Computed properties of CsKSnF6 (P3m1)

This crystal was built from CsRbSnF6 (P3m1; itself made from Rb2SnF6 by substitution) by replacing Rb by K.

PBEsol: plane-wave DFT (GPAW), gave the structure
SevenNet-l3i5: machine-learned potential, relaxed for itself
r2SCAN: meta-GGA DFT (VASP), at the PBEsol geometry

Computing times, on virtual CPUs of a shared server
Method | k-points | One run
PBEsol (GPAW) | 5×5×5 | 91 s on 2 CPUs
r2SCAN (VASP) | 5×5×5 | not given
SevenNet-l3i5 | n/a | under 1 s on 1 CPU
One run is the wall time to compute the 9-atom cell from scratch, at fixed geometry with those k-points, plus any analysis of its bands, orbitals and charges, which differs between methods.

data_CsKSnF6
_symmetry_space_group_name_H-M 'P3m1'
_symmetry_Int_Tables_number 156
_cell_length_a 6.122
_cell_length_b 6.122
_cell_length_c 4.854
_cell_angle_alpha 90
_cell_angle_beta 90
_cell_angle_gamma 120
loop_
_atom_site_label
_atom_site_fract_x
_atom_site_fract_y
_atom_site_fract_z
F1 0.31 0.155 0.2223
F2 0.1571 0.3143 0.7718
K1 0.3333 0.6667 0.3211
Sn1 0 0 0.9947
Cs1 0.6667 0.3333 0.702

Sn has 6 F at 1.98 to 1.99 Å.

At 0 K, PBEsol finds no imaginary vibration at the zone centre, though SevenNet-l3i5 finds it unstable, with imaginary vibration at the zone centre (down to 31i cm⁻¹).

Band gap (eV): PBEsol gives 5.51, r2SCAN gives 6.44
Formation energy (eV/atom): PBEsol gives −2.758, SevenNet-l3i5 gives −2.789
Volume per atom (Å³): PBEsol gives 17.50, SevenNet-l3i5 gives 19.87
Bulk modulus (GPa): SevenNet-l3i5 gives 10
Highest TO phonon at Γ (cm⁻¹): PBEsol gives 543, SevenNet-l3i5 gives 520

In PBEsol the gap is nearly direct; the valence edge is mainly F p.